Tetragonal Cs3RbV2F12 from first principles

The starting structure is that of RbK3Mn2F12 (P-4m2), with Mn replaced by V, and K replaced by Cs.

Method
VASP relaxed the atoms and the lattice in PBE+U, with PBE PAW potentials (F, V_pv, Rb_sv, Cs_sv), a 520 eV cutoff, Gaussian smearing of 0.05 eV, U = 3.25 eV on V d and 4×4×3 k-points along the computed cell's own vectors. r2SCAN was run once at that geometry, with no U, from the same starting spins. The spins are collinear and spin–orbit coupling is left out, so no moment has an orbital part. An atom's moment is the part within a sphere round it, so the atoms' moments needn't add up to the cell's. In a test, such moments on V to Ni lay typically 0.2 to 0.4 μB from measured ordered moments. In a test, a search of spin orders like the one below ended with antiparallel spins for three in four known antiferromagnets, and with parallel ones for seven in eight ferromagnets.

Computing times, on virtual CPUs of a shared Intel Xeon server
Method | k-points | Work | Runs | Total CPU time
PBE+U (VASP) | 4×4×3 | 1 cell of 18 atoms, relaxed | 5 | 86 min
r2SCAN (VASP) | 4×4×3 | 1 cell of 18 atoms, fixed geometry | 1 | 55 min
A total includes any relaxation, mostly from another method's geometry, and further runs for band edges, spin states, other properties or references, whose cells and meshes can differ.

The PBE+U formation energy is against the pure elements, each relaxed by the same method but with no U on V. It includes the fitted corrections of Wang et al. (2021) that the Materials Project uses: −0.462 eV for each F and −1.700 eV for each V. In a test on known compounds, such values lay typically 0.05 eV per atom from measured enthalpies, and over 0.18 in one case of ten. It doesn't show whether the crystal is stable against other compounds.

Results
Property | Method and value
Net spin moment of the 18-atom cell | PBE+U gives 2.00 μB, r2SCAN gives 2.00 μB
Formation energy | PBE+U gives −3.191 eV/atom
Volume | PBE+U gives 20.99 Å³ per atom

In PBE+U the state given has parallel spins, and a gap at the computed k-points. Its spins started with sizes of 3 μB on V. The crystal was first relaxed from a start with parallel spins, and one other pattern of signs was then tried at that geometry. The first state is the one given. The other had antiparallel spins that cancel, and lay within 1 meV per atom of V of it, above or below. So small a difference leaves the true order open. The relaxation kept the symmetry of the atoms and their starting spins. Any distortions of under 0.02 Å were then averaged out.

Structure
The crystal is tetragonal (P-4m2). Its 18-atom cell in extended XYZ format, in Å:
18
Lattice="6.3898 0 0 0 6.3898 0 0 0 9.2535" pbc="T T T"
F 3.195 0 4.986
F 0 3.195 0.462
F 5.041 4.499 2.368
F 1.891 1.349 6.885
F 1.349 4.499 2.368
F 4.499 1.349 6.885
F 3.195 0 8.791
F 0 3.195 4.268
F 1.349 1.891 2.368
F 4.499 5.041 6.885
F 5.041 1.891 2.368
F 1.891 5.041 6.885
V 3.195 0 6.884
V 0 3.195 2.369
Rb 3.195 3.195 4.627
Cs 0 0 0
Cs 3.195 3.195 0
Cs 0 0 4.627

Spin moments in μB, in the same order of atoms:
PBE+U: 0.01 0.01 −0.01 −0.01 −0.01 −0.01 0.01 0.01 −0.01 −0.01 −0.01 −0.01 0.98 0.98 0.00 0.00 0.00 0.00
r2SCAN: 0.01 0.01 −0.01 −0.01 −0.01 −0.01 0.01 0.01 −0.01 −0.01 −0.01 −0.01 0.96 0.96 0.00 0.00 0.00 0.00